Os2Fe3C (P41212)

The starting structure is that of W3Re2C (P4132), with W replaced by Fe, and Re replaced by Os.

Method
VASP relaxed the atoms and the lattice in PBE, with PBE PAW potentials (C, Fe_pv, Os), a 520 eV cutoff, Gaussian smearing of 0.1 eV and 4×4×4 k-points along the computed cell's own vectors. The spins are collinear and spin–orbit coupling is left out, so no moment has an orbital part. An atom's moment is the part within a sphere round it, so the atoms' moments needn't add up to the cell's. In a test, such moments on V to Ni lay typically 0.2 to 0.4 μB from measured ordered moments. In a test, a search of spin orders like the one below ended with antiparallel spins for three in four known antiferromagnets, and with parallel ones for seven in eight ferromagnets.

Computing times, on virtual CPUs of a shared server
Method | k-points | Work | Runs | Total CPU time
PBE (VASP) | 4×4×4 | 1 cell of 24 atoms, relaxed | 7 | 20 h
A total includes any relaxation, mostly from another method's geometry, and further runs for band edges, spin states, other properties or references, whose cells and meshes can differ.

The PBE formation energy is against the pure elements, each relaxed by the same method, and has no fitted corrections. In a test on known compounds, such values lay typically 0.05 eV per atom from measured enthalpies, and over 0.18 in one case of ten.

Structure
The crystal is tetragonal (P41212). Its 24-atom cell in JSON:
{"lattice_angstrom": [[6.4908, 0.0, 0.0], [0.0, 6.5109, 0.0], [0.0, 0.0, 6.5109]], "species": ["C", "C", "C", "C", "Fe", "Fe", "Fe", "Fe", "Fe", "Fe", "Fe", "Fe", "Fe", "Fe", "Fe", "Fe", "Os", "Os", "Os", "Os", "Os", "Os", "Os", "Os"], "fractional": [[0.875, 0.1225, 0.6275], [0.125, 0.6225, 0.8725], [0.625, 0.8775, 0.1275], [0.375, 0.3775, 0.3725], [0.625, 0.2939, 0.5439], [0.7042, 0.0395, 0.8773], [0.5458, 0.6273, 0.2895], [0.9542, 0.3727, 0.7895], [0.125, 0.2061, 0.4561], [0.375, 0.7939, 0.9561], [0.875, 0.7061, 0.0439], [0.2042, 0.4605, 0.1227], [0.7958, 0.9605, 0.3773], [0.0458, 0.8727, 0.7105], [0.4542, 0.1273, 0.2105], [0.2958, 0.5395, 0.6227], [0.6858, 0.6862, 0.6865], [0.9358, 0.5635, 0.4362], [0.5642, 0.4365, 0.9362], [0.4358, 0.9365, 0.5638], [0.1858, 0.8138, 0.3135], [0.8142, 0.3138, 0.1865], [0.3142, 0.1862, 0.8135], [0.0642, 0.0635, 0.0638]]}

Spin moments in μB, in the same order of atoms:
PBE: 0.03 −0.03 −0.03 0.03 −1.78 1.86 1.86 −1.86 −1.78 1.78 1.78 1.86 −1.86 1.86 −1.86 −1.86 −0.01 0.01 −0.01 0.01 −0.01 0.01 0.01 −0.01

Results
Property | Method and value
Net spin moment of the 24-atom cell | PBE gives 0.00 μB
Formation energy | PBE gives 0.239 eV/atom
Volume | PBE gives 11.46 Å³ per atom

In PBE the state given has antiparallel spins that cancel, and no gap or one of under 0.1 eV. Its spins started with sizes of 3 μB on Fe. The crystal was first relaxed from a start with parallel spins, and two other patterns of signs were then tried at that geometry. The lower lay 24 meV per atom of Fe below the first state, so it was relaxed in its turn and is the one given. The first had parallel spins, with a net moment of 20.58 μB for this cell. An order that wasn't tried may lie lower. The relaxation kept the symmetry of the atoms and their starting spins. Any distortions of under 0.02 Å were then averaged out. The crystal started in the space group P4132 and ended in P41212. That change may belong to this one state at 0 K, and need not be seen in a sample.

As the formation energy is positive, the crystal is unstable against its elements in this method.